Monoclinic Sr3CaCd4O8 from first principles

This crystal was built from SrZnO2 (Pnma) by replacing 25% of the Sr by Ca in an ordered pattern, then replacing Zn by Cd.

We optimised the atoms and lattice with plane-wave r2SCAN in VASP, keeping the symmetry. We then ran the hybrid HSE06 (VASP) on the result. For comparison we relaxed it with PBEsol (VASP).

Computing times, on virtual CPUs of a shared Intel Xeon server
Method | k-points | One run
r2SCAN (VASP) | 6×10×3 | 7.5 min on 16 CPUs
PBEsol (VASP) | 6×10×3 | 2.7 min on 12 CPUs
HSE06 (VASP) | 3×6×2 | 36 min on 16 CPUs
One run is the wall time to compute the 16-atom cell from scratch, at fixed geometry with those k-points, plus any analysis of its bands, orbitals and charges, which differs between methods.

The crystal is monoclinic (Pm). Its primitive cell in fractional coordinates:
a, b, c = 5.959, 3.422, 11.684 Å; α, β, γ = 90°, 89.72°, 90°
O 0.6454 0.25 0.2519
O 0.3674 0.75 0.7419
O 0.8531 0.75 0.7486
O 0.1437 0.25 0.2511
O 0.7463 0.25 0.9934
O 0.2544 0.75 0.0042
O 0.746 0.75 0.4997
O 0.2528 0.25 0.5086
Cd 0.9003 0.25 0.3972
Cd 0.0952 0.75 0.6053
Cd 0.5969 0.75 0.8918
Cd 0.404 0.25 0.1062
Ca 0.5918 0.25 0.6434
Sr 0.4023 0.75 0.3593
Sr 0.9026 0.75 0.1436
Sr 0.0976 0.25 0.8537

Sr has 7 O at 2.56 to 2.68 Å; Ca has 7 O at 2.45 to 2.62 Å; Cd has 5 O at 2.20 to 2.48 Å.

Property | r2SCAN | HSE06 | PBEsol
Band gap (eV) | 1.10 | 1.94 | 0.65
Formation energy (eV/atom) | −2.146 | n/a | −1.976
Volume per atom (Å³) | 14.89 | n/a | 14.63
Harmonic-mean electron mass (m_e) | 0.287 | n/a | 0.248
Harmonic-mean hole mass (m_e) | n/a | n/a | 1.37

In r2SCAN the gap is indirect; the valence edge is mainly O p; the conduction edge is mainly Cd s, O p and O s.